Computed properties of LaAl2Ga2 (P-3m1)

This crystal was modelled from LaAl2Ge2 (P-3m1) by replacing Ge by Ga.

How was it computed?
Structure relaxed by PBE in the program VASP. Relaxed separately: the machine-learned potential SevenNet-l3i5.

Computing times, on virtual CPUs of a shared server
Method | k-points | One run
PBE (VASP) | 9×9×5 | 1.8 min on 1 CPU
SevenNet-l3i5 | n/a | under 1 s on 1 CPU
One run is the wall time to compute the 5-atom cell from scratch, at fixed geometry with those k-points, plus any analysis of its bands, orbitals and charges, which differs between methods.

A machine-learned potential finds that this structure, once disturbed, distorts and gains at least 89 meV per atom. The plasma energy is the unscreened one, from the bands' slopes on the Fermi surface, which was sampled on a fine grid of its own, and not on the k-mesh. It is not the plasmon's energy, which is shifted by transitions between bands. Among metals that have been measured, Drude fits to optical data mostly come within 10% of such values for simple and noble metals. They are up to about 40% lower for transition metals and their compounds, and lower still for strongly correlated ones. The mean over directions is a root mean square. The product ρλ of resistivity and mean free path follows from the Fermi surface alone, which was sampled on a fine grid of its own, and not on the k-mesh. It assumes one mean free path λ for all electrons, and gives neither ρ nor λ by itself. The smaller it is, the less resistivity a thin film's or wire's surfaces add. As a guide to real films it is rough: among metals that have been measured, fits to resistivity against thickness match it for some, and are larger for most, at times tenfold. The mean over directions is a harmonic one.

What does the calculation predict?
Formation energy (eV/atom): PBE gives −0.338, SevenNet-l3i5 gives −0.376
Volume per atom (Å³): PBE gives 23.18, SevenNet-l3i5 gives 23.21
Drude plasma energy (mean over directions), in eV: PBE gives 4.35
Resistivity times mean free path, ρλ (mean over directions), in 10⁻¹⁶ Ω m²: PBE gives 15.9

It has no band gap in PBE, and the states at the Fermi level are mainly Ga p and La d.

What is known of its stability?
At 0 K, SevenNet-l3i5 finds it unstable against strain.

Where are the atoms?
data_LaAl2Ga2
_symmetry_space_group_name_H-M 'P-3m1'
_symmetry_Int_Tables_number 164
_cell_length_a 4.318
_cell_length_b 4.318
_cell_length_c 7.175
_cell_angle_alpha 90
_cell_angle_beta 90
_cell_angle_gamma 120
loop_
_atom_site_label
_atom_site_fract_x
_atom_site_fract_y
_atom_site_fract_z
Al1 0.6667 0.3333 0.3628
Ga1 0.3333 0.6667 0.2642
La1 0 0 0